Crystal record: WMoO6 (P4mm)

The starting structure is that of WO3 (P4/nmm), with half of the W replaced by Mo in one ordered arrangement.

How was it computed?
The geometry is from PBE (our DFT code, 420 eV cutoff) under symmetry constraints. Single-point runs followed with the hybrid HSE06 (our DFT code). Values from LDA+U (VASP; U = 3.5 eV on Cr d, U = 4.38 eV on Mo d) follow a separate relaxation.

Computing times, on virtual CPUs of a shared Intel Xeon (Granite Rapids) server
Method | k-points | One run
PBE (our DFT code) | 5×5×6 | 32 s on 1 CPU
LDA+U (VASP) | 5×5×6 | not given
revTPSS (VASP) | 5×5×6 | not given
HSE06 (our DFT code) | 3×3×3 | 35 s on 1 CPU
One run is the wall time to compute the 8-atom cell from scratch, at fixed geometry with those k-points, plus any analysis of its bands, orbitals and charges, which differs between methods.

Spin-orbit coupling is left out of the properties listed below, though the crystal holds W.

Where are the atoms?
data_WMoO6
_symmetry_space_group_name_H-M 'P4mm'
_symmetry_Int_Tables_number 99
_cell_length_a 5.313
_cell_length_b 5.313
_cell_length_c 4.107
_cell_angle_alpha 90
_cell_angle_beta 90
_cell_angle_gamma 90
loop_
_atom_site_label
_atom_site_fract_x
_atom_site_fract_y
_atom_site_fract_z
O1 0.5 0.5 0.5036
O2 0 0 0.501
O3 0.2504 0.2504 0.9998
Mo1 0.5 0.5 0.9197
W1 0 0 0.0763

Mo has 5 O at 1.71 to 1.90 Å; W has 5 O at 1.74 to 1.91 Å.

What does the calculation predict?
Property | Method and value
Band gap (eV) | PBE gives 0.20, HSE06 gives 1.20, LDA+U gives 0.36
Formation energy (eV/atom) | PBE gives −2.042
Volume per atom (Å³) | PBE gives 14.49, LDA+U gives 13.66
Highest TO phonon at Γ (cm⁻¹) | PBE gives 986

The PBE gap is so narrow that the bands may be crossed or inverted. G0W0@PBE in the program VASP has no result, as it needs a gap in the underlying bands, and they have none.

What is known of its stability?
At 0 K, PBE finds it unstable, with imaginary vibration at the zone centre (down to 355i cm⁻¹).